Computed properties of Sn3SiSe5O3 (C2)

This crystal was built from Sn3GeO8 (C222; itself made from SnO2 by substitution) by replacing Ge by Si, then replacing 62.5% of the O by Se in an ordered pattern.

How was it computed?
Structure relaxed by r2SCAN in our DFT code. Also run on that structure: the hybrid HSE06 (our DFT code). Relaxed separately: PBEsol (our DFT code).

Computing times, on virtual CPUs of a shared AMD EPYC server
Method | k-points | One run
r2SCAN (our DFT code) | 5×5×5 | 3.4 min on 1 CPU
r2SCAN (VASP) | 5×5×5 | not given
PBEsol (our DFT code) | 5×5×5 | 2.4 min on 1 CPU
SCAN+rVV10 (VASP) | 5×5×5 | not given
r2SCAN (our DFT code, second run) | 5×5×5 | 1.9 min on 1 CPU
HSE06 (our DFT code) | 5×5×5 | 2.5 min on 8 CPUs
One run is the wall time to compute the 12-atom cell from scratch, at fixed geometry with those k-points, plus any analysis of its bands, orbitals and charges, which differs between methods.

An atom moved by 0.8 Å as the cell relaxed, so its bonds may not be those that it was built with. The cell's proportions changed by 27% as it relaxed. A machine-learned potential finds that this structure, once disturbed, distorts and gains at least 228 meV per atom.

Where are the atoms?
The crystal is monoclinic (C2). Its primitive cell in extended XYZ format, in Å:
12
Lattice="3.7716 -5.3556 0.081 3.7716 5.3556 0.081 0.1677 0 7.0596" pbc="T T T"
Se 3.772 -2.365 0.081
Se 3.772 3.111 0.081
Se 1.761 -0.424 4.608
Se 3.855 1.743 3.611
Se 5.95 -0.424 2.614
O 6.269 0.603 5.765
O 1.442 0.603 1.457
O 3.855 -2.234 3.611
Si 3.855 -0.599 3.611
Sn 5.877 2.486 5.325
Sn 3.772 -4.987 0.081
Sn 1.834 2.486 1.897

Si has 1 O at 1.64 and 3 Se at 2.33 to 2.34 Å.

What does the calculation predict?
Property | r2SCAN | HSE06 | PBEsol
Band gap (eV) | 0.00 | 0.19 | 0.00
Formation energy (eV/atom) | −0.524 | n/a | −0.476
Volume per atom (Å³) | 23.75 | n/a | 23.34

It has no band gap in r2SCAN. The machine-learned potential MACE-MPA-0 has no result, as it relaxes the crystal to another structure.